Relaxed structures: Cu2InGaO4

Biaxial strain was applied to Cu2InGaO4 in the (0001) plane. Positive strain is tensile. The atoms and the rest of the lattice relaxed, so that the only stress is the imposed one.

Cu2InGaO4 (P-3m1), -2.4% biaxial strain in the (0001) plane, relaxed in PBEsol (VASP):
{"group": "P-3m1", "cell": {"a": 3.062, "c": 11.692}, "sites": [["Cu", "2d", "1/3", "2/3", 0.2588], ["Ga", "1b", 0, 0, 0.5], ["In", "1a", 0, 0, 0], ["O", "2d", "1/3", "2/3", 0.1019], ["O", "2d", "1/3", "2/3", 0.4162]]}

Cu2InGaO4 (P-3m1), -1.2% biaxial strain in the (0001) plane, relaxed in PBEsol (VASP):
{"group": "P-3m1", "cell": {"a": 3.1, "c": 11.618}, "sites": [["Cu", "2d", "1/3", "2/3", 0.2586], ["Ga", "1b", 0, 0, 0.5], ["In", "1a", 0, 0, 0], ["O", "2d", "1/3", "2/3", 0.1008], ["O", "2d", "1/3", "2/3", 0.4168]]}

Cu2InGaO4 (P-3m1), +1.2% biaxial strain in the (0001) plane, relaxed in PBEsol (VASP):
{"group": "P-3m1", "cell": {"a": 3.175, "c": 11.469}, "sites": [["Cu", "2d", "1/3", "2/3", 0.2583], ["Ga", "1b", 0, 0, 0.5], ["In", "1a", 0, 0, 0], ["O", "2d", "1/3", "2/3", 0.0986], ["O", "2d", "1/3", "2/3", 0.4181]]}

Cu2InGaO4 (P-3m1), +2.4% biaxial strain in the (0001) plane, relaxed in PBEsol (VASP):
{"group": "P-3m1", "cell": {"a": 3.213, "c": 11.394}, "sites": [["Cu", "2d", "1/3", "2/3", 0.2581], ["Ga", "1b", 0, 0, 0.5], ["In", "1a", 0, 0, 0], ["O", "2d", "1/3", "2/3", 0.0975], ["O", "2d", "1/3", "2/3", 0.4187]]}

Cu2InGaO4 (P-3m1), +2.4% biaxial strain in the (0001) plane, other dimensions held, relaxed in PBEsol (VASP):
{"group": "P-3m1", "cell": {"a": 3.213, "c": 11.544}, "sites": [["Cu", "2d", "1/3", "2/3", 0.258], ["Ga", "1b", 0, 0, 0.5], ["In", "1a", 0, 0, 0], ["O", "2d", "1/3", "2/3", 0.098], ["O", "2d", "1/3", "2/3", 0.4181]]}
